Relaxed structures: TiSiC2

In TiSiC2, one Ti atom in 9 was replaced by Al or V. All runs used one cell of 36 atoms, in which the atoms and the lattice relaxed.

Al substituting for Ti in TiSiC2 (P3m1), 1 in 9, relaxed in PBEsol (VASP):
{"group": "R3m", "cell": {"a": 9.625, "c": 15.492}, "sites": [["Al", "3a", 0, 0, 0.0588], ["C", "3a", 0, 0, 0.19], ["C", "3a", 0, 0, 0.5206], ["C", "3a", 0, 0, 0.8525], ["C", "9b", 0.2193, 0.1097, 0.0096], ["C", "9b", 0.2216, 0.4433, 0.0099], ["C", "9b", 0.2221, 0.4441, 0.3421], ["C", "18c", 0.0004, 0.3334, 0.8548], ["Si", "9b", 0.2204, 0.1102, 0.8889], ["Si", "9b", 0.2218, 0.1109, 0.2221], ["Si", "9b", 0.2222, 0.4444, 0.2207], ["Ti", "3a", 0, 0, 0.3849], ["Ti", "3a", 0, 0, 0.7178], ["Ti", "18c", 0.0018, 0.334, 0.7194]]}

V substituting for Ti in TiSiC2 (P3m1), 1 in 9, relaxed in PBEsol (VASP):
{"group": "R3m", "cell": {"a": 9.666, "c": 15.258}, "sites": [["C", "3a", 0, 0, 0.1845], ["C", "3a", 0, 0, 0.5258], ["C", "3a", 0, 0, 0.8526], ["C", "9b", 0.2119, 0.106, 0.0113], ["C", "9b", 0.2192, 0.1096, 0.344], ["C", "9b", 0.221, 0.442, 0.3454], ["C", "18c", 0, 0.3336, 0.1894], ["Si", "9b", 0.2203, 0.1102, 0.8865], ["Si", "9b", 0.2217, 0.4435, 0.2224], ["Si", "9b", 0.2219, 0.1109, 0.2207], ["Ti", "3a", 0, 0, 0.3886], ["Ti", "3a", 0, 0, 0.715], ["Ti", "18c", 0.0009, 0.3356, 0.7173], ["V", "3a", 0, 0, 0.052]]}
